Relaxed structures: Ni3Ga2Al

Films of Ni3Ga2Al were cut with (10-10) or (11-20) faces. Each has the bulk's composition, and bare surfaces. Indices refer to the conventional cell of the ordered crystal (P-3m1). On the cubic axes of the simpler crystal in which Al and Ga aren't told apart, (10-10) is of the type {211} and (11-20) is of the type {110}. The in-plane lattice was held at the bulk's, and all atoms relaxed.

Ni3Ga2Al (P-3m1), relaxed in r2SCAN+rVV10:
{"group": "P-3m1", "cell": {"a": 4.051, "c": 4.958}, "sites": [["Al", "1b", 0, 0, 0.5], ["Ga", "2d", "1/3", "2/3", 0.8273], ["Ni", "1a", 0, 0, 0], ["Ni", "2d", "1/3", "2/3", 0.3288]]}

The (10-10) surface of Ni3Ga2Al (P-3m1), 10.5 Å film, relaxed in r2SCAN:
18
Lattice="4.0633 0 0 0 4.9721 0 0 0 22.3577" pbc="T T F"
Ga 0 4.085 6.456
Ni 0 1.542 6.694
Al 2.032 2.486 7.504
Ni 2.032 0.009 7.663
Ni 0 3.283 8.834
Ga 0 0.81 8.889
Ni 2.032 1.68 10.015
Ga 2.032 4.125 9.981
Ni 0 0 11.179
Al 0 2.486 11.179
Ni 2.032 3.293 12.342
Ga 2.032 0.847 12.377
Ni 0 1.689 13.523
Ga 0 4.162 13.469
Ni 2.032 4.963 14.695
Al 2.032 2.486 14.854
Ni 0 3.43 15.664
Ga 0 0.887 15.902

The (10-10) surface of Ni3Ga2Al (P-3m1), 10.5 Å film, relaxed in PBEsol:
18
Lattice="4.0583 0 0 0 4.9651 0 0 0 22.3577" pbc="T T F"
Ga 0 4.092 6.457
Ni 0 1.553 6.704
Al 2.029 2.494 7.507
Ni 2.029 0.021 7.667
Ni 0 3.282 8.839
Ga 0 0.811 8.894
Ni 2.029 1.675 10.019
Ga 2.029 4.121 9.981
Ni 0 0 11.179
Al 0 2.483 11.179
Ni 2.029 3.29 12.339
Ga 2.029 0.844 12.377
Ni 0 1.683 13.519
Ga 0 4.154 13.464
Ni 2.029 4.944 14.691
Al 2.029 2.472 14.851
Ni 0 3.413 15.654
Ga 0 0.873 15.9

The (10-10) surface of Ni3Ga2Al (P-3m1), 10.5 Å film, relaxed in r2SCAN+rVV10:
18
Lattice="4.0514 0 0 0 4.9576 0 0 0 22.3577" pbc="T T F"
Ga 0 4.069 6.464
Ni 0 1.533 6.701
Al 2.026 2.478 7.51
Ni 2.026 0.006 7.673
Ni 0 3.275 8.84
Ga 0 0.808 8.894
Ni 2.026 1.674 10.016
Ga 2.026 4.114 9.986
Ni 0 0 11.179
Al 0 2.479 11.179
Ni 2.026 3.283 12.342
Ga 2.026 0.844 12.372
Ni 0 1.683 13.518
Ga 0 4.15 13.463
Ni 2.026 4.951 14.684
Al 2.026 2.48 14.847
Ni 0 3.424 15.657
Ga 0 0.889 15.894

The (11-20) surface of Ni3Ga2Al (P-3m1), 8.1 Å film, relaxed in r2SCAN:
24
Lattice="4.9721 0 0 0 7.0379 0 0 0 19.078" pbc="T T F"
Ga 0.844 1.192 6.358
Al 2.486 3.519 6.443
Ga 4.128 5.846 6.358
Ni 3.323 1.147 6.586
Ni 0 3.519 6.625
Ni 1.649 5.891 6.586
Al 2.486 0 8.506
Ga 4.113 2.336 8.505
Ga 0.859 4.702 8.505
Ni 0 0 8.574
Ni 1.64 2.34 8.568
Ni 3.332 4.698 8.568
Ni 3.332 1.179 10.51
Ni 0 3.519 10.504
Ni 1.64 5.859 10.51
Ga 0.859 1.183 10.573
Al 2.486 3.519 10.572
Ga 4.113 5.855 10.573
Ni 0 0 12.453
Ni 1.649 2.372 12.492
Ni 3.323 4.666 12.492
Al 2.486 0 12.635
Ga 4.128 2.327 12.72
Ga 0.844 4.711 12.72

The (11-20) surface of Ni3Ga2Al (P-3m1), 8.1 Å film, relaxed in PBEsol:
24
Lattice="4.9651 0 0 0 7.0291 0 0 0 19.078" pbc="T T F"
Ga 0.837 1.186 6.359
Al 2.483 3.515 6.435
Ga 4.128 5.843 6.359
Ni 3.314 1.145 6.59
Ni 0 3.515 6.626
Ni 1.651 5.884 6.59
Al 2.483 0 8.513
Ga 4.106 2.332 8.508
Ga 0.859 4.697 8.508
Ni 0 0 8.579
Ni 1.635 2.338 8.562
Ni 3.33 4.692 8.562
Ni 3.33 1.177 10.516
Ni 0 3.515 10.499
Ni 1.635 5.852 10.516
Ga 0.859 1.182 10.57
Al 2.483 3.515 10.565
Ga 4.106 5.847 10.57
Ni 0 0 12.452
Ni 1.651 2.37 12.488
Ni 3.314 4.659 12.488
Al 2.483 0 12.643
Ga 4.128 2.328 12.719
Ga 0.837 4.701 12.719

The (11-20) surface of Ni3Ga2Al (P-3m1), 8.1 Å film, relaxed in r2SCAN+rVV10:
24
Lattice="4.9576 0 0 0 7.0172 0 0 0 19.078" pbc="T T F"
Ga 0.841 1.187 6.364
Al 2.479 3.509 6.438
Ga 4.117 5.83 6.364
Ni 3.314 1.144 6.593
Ni 0 3.509 6.631
Ni 1.644 5.873 6.593
Al 2.479 0 8.51
Ga 4.102 2.329 8.51
Ga 0.856 4.688 8.51
Ni 0 0 8.574
Ni 1.636 2.335 8.567
Ni 3.322 4.683 8.567
Ni 3.322 1.174 10.511
Ni 0 3.509 10.504
Ni 1.636 5.843 10.511
Ga 0.856 1.179 10.568
Al 2.479 3.509 10.568
Ga 4.102 5.838 10.568
Ni 0 0 12.447
Ni 1.644 2.364 12.485
Ni 3.314 4.653 12.485
Al 2.479 0 12.64
Ga 4.117 2.321 12.714
Ga 0.841 4.696 12.714
